Au2ClI (R-3m)

Au2ClI was built from Ag2ClI (R-3m; itself made from AgCl by substitution) by replacing Ag by Au.

How was it computed?
The geometry is from LDA (GPAW, 550 eV cutoff) under symmetry constraints. Single-point runs followed with r2SCAN+D4 (VASP). Values from the machine-learned potential PET-OMat-S follow a separate relaxation.

Computing times, on virtual CPUs of a shared server
Method | k-points | One run
LDA (GPAW) | 10×10×10 | 3.2 min on 2 CPUs
r2SCAN+D4 (VASP) | 10×10×10 | not given
PET-OMat-S | n/a | under 1 s on 1 CPU
One run is the wall time to compute the 4-atom cell from scratch, at fixed geometry with those k-points, plus any analysis of its bands, orbitals and charges, which differs between methods.

A machine-learned potential finds that this structure, once disturbed, distorts and gains at least 308 meV per atom. The density of states is a broadened average over interpolated bands, and can be 20% or more from the value at the Fermi level itself. The formation energy's elemental references include the I2 molecule. The Fermi velocity is from interpolated bands, which at times puts it 10 to 20% too low.

What does the calculation predict?
Property | Method and value
Formation energy (eV/atom) | LDA gives −0.019, PET-OMat-S gives 0.044
Volume per atom (Å³) | LDA gives 22.25, PET-OMat-S gives 24.62
Density of states at E_F (states/eV per atom) | LDA gives 0.40, r2SCAN+D4 gives 0.31
Mean Fermi velocity (10⁵ m/s) | LDA gives 4.6, r2SCAN+D4 gives 4.6

It has no band gap in LDA, and the states at the Fermi level are mainly Au d and I p. RPBE in the program VASP disagrees on the formation energy, giving 0.189 eV/atom.

What is known of its stability?
At 0 K, PET-OMat-S finds it unstable, with imaginary vibration at the zone centre (down to 88i cm⁻¹).

Where are the atoms?
The crystal is trigonal (R-3m). Its primitive cell in JSON:
{"lattice_angstrom": [[2.049, 3.5489, 0.0], [-2.049, 3.5489, 0.0], [0.0, -2.3659, 6.12]], "species": ["Cl", "Au", "Au", "I"], "fractional": [[0.5, 0.5, 0.5], [0.2446, 0.2446, 0.7339], [0.7554, 0.7554, 0.2661], [0.0, 0.0, 0.0]]}